Relaxed structures: TiRuRhAl

In TiRuRhAl, one Al atom in 8 was replaced by Si, Zn or Ga. All runs used one cell of 32 atoms, in which the atoms and the lattice relaxed.

TiRuRhAl (F-43m), relaxed in r2SCAN+SOC:
{"group": "F-43m", "cell": {"a": 6.048}, "sites": [["Al", "4b", 0, 0, 0.5], ["Rh", "4c", 0.25, 0.25, 0.25], ["Ru", "4d", 0.25, 0.25, 0.75], ["Ti", "4a", 0, 0, 0]]}

Si substituting for Al in TiRuRhAl (F-43m), 1 in 8, relaxed in r2SCAN:
{"group": "F-43m", "cell": {"a": 12.08}, "sites": [["Al", "4c", 0.25, 0.25, 0.25], ["Al", "24f", 0, 0, 0.25], ["Rh", "16e", 0.1245, 0.1245, 0.3755], ["Rh", "16e", 0.126, 0.126, 0.874], ["Ru", "16e", 0.1248, 0.1248, 0.1248], ["Ru", "16e", 0.1266, 0.1266, 0.6266], ["Si", "4d", 0.25, 0.25, 0.75], ["Ti", "4a", 0, 0, 0], ["Ti", "4b", 0, 0, 0.5], ["Ti", "24g", 0.0003, 0.25, 0.25]]}

Si substituting for Al in TiRuRhAl (F-43m), 1 in 8, relaxed in PBEsol:
{"group": "F-43m", "cell": {"a": 12.028}, "sites": [["Al", "4c", 0.25, 0.25, 0.25], ["Al", "24f", 0, 0, 0.25], ["Rh", "16e", 0.1245, 0.1245, 0.3755], ["Rh", "16e", 0.126, 0.126, 0.874], ["Ru", "16e", 0.1248, 0.1248, 0.1248], ["Ru", "16e", 0.1266, 0.1266, 0.6266], ["Si", "4d", 0.25, 0.25, 0.75], ["Ti", "4a", 0, 0, 0], ["Ti", "4b", 0, 0, 0.5], ["Ti", "24g", 0.0003, 0.25, 0.25]]}

Si substituting for Al in TiRuRhAl (F-43m), 1 in 8, relaxed in r2SCAN+SOC:
{"group": "F-43m", "cell": {"a": 12.08}, "sites": [["Al", "4c", 0.25, 0.25, 0.25], ["Al", "24f", 0, 0, 0.25], ["Rh", "16e", 0.1245, 0.1245, 0.3755], ["Rh", "16e", 0.1261, 0.1261, 0.8739], ["Ru", "16e", 0.1248, 0.1248, 0.1248], ["Ru", "16e", 0.1266, 0.1266, 0.6266], ["Si", "4d", 0.25, 0.25, 0.75], ["Ti", "4a", 0, 0, 0], ["Ti", "4b", 0, 0, 0.5], ["Ti", "24g", 0.0003, 0.25, 0.25]]}

Si substituting for Al in TiRuRhAl (F-43m), 1 in 8, relaxed in HSE06:
{"group": "F-43m", "cell": {"a": 12.032}, "sites": [["Al", "4c", 0.25, 0.25, 0.25], ["Al", "24f", 0, 0, 0.2501], ["Rh", "16e", 0.1246, 0.1246, 0.3754], ["Rh", "16e", 0.1261, 0.1261, 0.8739], ["Ru", "16e", 0.1248, 0.1248, 0.1248], ["Ru", "16e", 0.1265, 0.1265, 0.6265], ["Si", "4d", 0.25, 0.25, 0.75], ["Ti", "4a", 0, 0, 0], ["Ti", "4b", 0, 0, 0.5], ["Ti", "24g", 0.0003, 0.25, 0.25]]}

Zn substituting for Al in TiRuRhAl (F-43m), 1 in 8, relaxed in r2SCAN:
{"group": "F-43m", "cell": {"a": 12.096}, "sites": [["Al", "4c", 0.25, 0.25, 0.25], ["Al", "24f", 0, 0, 0.2501], ["Rh", "16e", 0.124, 0.124, 0.876], ["Rh", "16e", 0.1254, 0.1254, 0.3746], ["Ru", "16e", 0.1241, 0.1241, 0.6241], ["Ru", "16e", 0.1253, 0.1253, 0.1253], ["Ti", "4a", 0, 0, 0], ["Ti", "4b", 0, 0, 0.5], ["Ti", "24g", 0.0014, 0.25, 0.75], ["Zn", "4d", 0.25, 0.25, 0.75]]}

Zn substituting for Al in TiRuRhAl (F-43m), 1 in 8, relaxed in PBEsol:
{"group": "F-43m", "cell": {"a": 12.043}, "sites": [["Al", "4c", 0.25, 0.25, 0.25], ["Al", "24f", 0, 0, 0.2501], ["Rh", "16e", 0.1241, 0.1241, 0.8759], ["Rh", "16e", 0.1254, 0.1254, 0.3746], ["Ru", "16e", 0.1241, 0.1241, 0.6241], ["Ru", "16e", 0.1253, 0.1253, 0.1253], ["Ti", "4a", 0, 0, 0], ["Ti", "4b", 0, 0, 0.5], ["Ti", "24g", 0.0015, 0.25, 0.75], ["Zn", "4d", 0.25, 0.25, 0.75]]}

Zn substituting for Al in TiRuRhAl (F-43m), 1 in 8, relaxed in r2SCAN+SOC:
{"group": "F-43m", "cell": {"a": 12.096}, "sites": [["Al", "4c", 0.25, 0.25, 0.25], ["Al", "24f", 0, 0, 0.2501], ["Rh", "16e", 0.1241, 0.1241, 0.8759], ["Rh", "16e", 0.1254, 0.1254, 0.3746], ["Ru", "16e", 0.1241, 0.1241, 0.6241], ["Ru", "16e", 0.1253, 0.1253, 0.1253], ["Ti", "4a", 0, 0, 0], ["Ti", "4b", 0, 0, 0.5], ["Ti", "24g", 0.0014, 0.25, 0.75], ["Zn", "4d", 0.25, 0.25, 0.75]]}

Zn substituting for Al in TiRuRhAl (F-43m), 1 in 8, relaxed in HSE06:
{"group": "F-43m", "cell": {"a": 12.05}, "sites": [["Al", "4c", 0.25, 0.25, 0.25], ["Al", "24f", 0, 0, 0.2501], ["Rh", "16e", 0.1239, 0.1239, 0.8761], ["Rh", "16e", 0.1254, 0.1254, 0.3746], ["Ru", "16e", 0.1239, 0.1239, 0.6239], ["Ru", "16e", 0.1253, 0.1253, 0.1253], ["Ti", "4a", 0, 0, 0], ["Ti", "4b", 0, 0, 0.5], ["Ti", "24g", 0.0014, 0.25, 0.75], ["Zn", "4d", 0.25, 0.25, 0.75]]}

Ga substituting for Al in TiRuRhAl (F-43m), 1 in 8, relaxed in r2SCAN:
{"group": "F-43m", "cell": {"a": 12.097}, "sites": [["Al", "4c", 0.25, 0.25, 0.25], ["Al", "24f", 0, 0, 0.2501], ["Ga", "4d", 0.25, 0.25, 0.75], ["Rh", "16e", 0.1244, 0.1244, 0.8756], ["Rh", "16e", 0.1251, 0.1251, 0.3749], ["Ru", "16e", 0.1246, 0.1246, 0.6246], ["Ru", "16e", 0.1252, 0.1252, 0.1252], ["Ti", "4a", 0, 0, 0], ["Ti", "4b", 0, 0, 0.5], ["Ti", "24g", 0.0003, 0.25, 0.75]]}

Ga substituting for Al in TiRuRhAl (F-43m), 1 in 8, relaxed in PBEsol:
{"group": "F-43m", "cell": {"a": 12.046}, "sites": [["Al", "4c", 0.25, 0.25, 0.25], ["Al", "24f", 0, 0, 0.2501], ["Ga", "4d", 0.25, 0.25, 0.75], ["Rh", "16e", 0.1245, 0.1245, 0.8755], ["Rh", "16e", 0.1251, 0.1251, 0.3749], ["Ru", "16e", 0.1246, 0.1246, 0.6246], ["Ru", "16e", 0.1252, 0.1252, 0.1252], ["Ti", "4a", 0, 0, 0], ["Ti", "4b", 0, 0, 0.5], ["Ti", "24g", 0.0003, 0.25, 0.75]]}

Ga substituting for Al in TiRuRhAl (F-43m), 1 in 8, relaxed in r2SCAN+SOC:
{"group": "F-43m", "cell": {"a": 12.098}, "sites": [["Al", "4c", 0.25, 0.25, 0.25], ["Al", "24f", 0, 0, 0.2501], ["Ga", "4d", 0.25, 0.25, 0.75], ["Rh", "16e", 0.1244, 0.1244, 0.8756], ["Rh", "16e", 0.1251, 0.1251, 0.3749], ["Ru", "16e", 0.1246, 0.1246, 0.6246], ["Ru", "16e", 0.1252, 0.1252, 0.1252], ["Ti", "4a", 0, 0, 0], ["Ti", "4b", 0, 0, 0.5], ["Ti", "24g", 0.0003, 0.25, 0.75]]}

Ga substituting for Al in TiRuRhAl (F-43m), 1 in 8, relaxed in HSE06:
{"group": "F-43m", "cell": {"a": 12.049}, "sites": [["Al", "4c", 0.25, 0.25, 0.25], ["Al", "24f", 0, 0, 0.2501], ["Ga", "4d", 0.25, 0.25, 0.75], ["Rh", "16e", 0.1244, 0.1244, 0.8756], ["Rh", "16e", 0.1251, 0.1251, 0.3749], ["Ru", "16e", 0.1245, 0.1245, 0.6245], ["Ru", "16e", 0.1252, 0.1252, 0.1252], ["Ti", "4a", 0, 0, 0], ["Ti", "4b", 0, 0, 0.5], ["Ti", "24g", 0.0002, 0.25, 0.75]]}
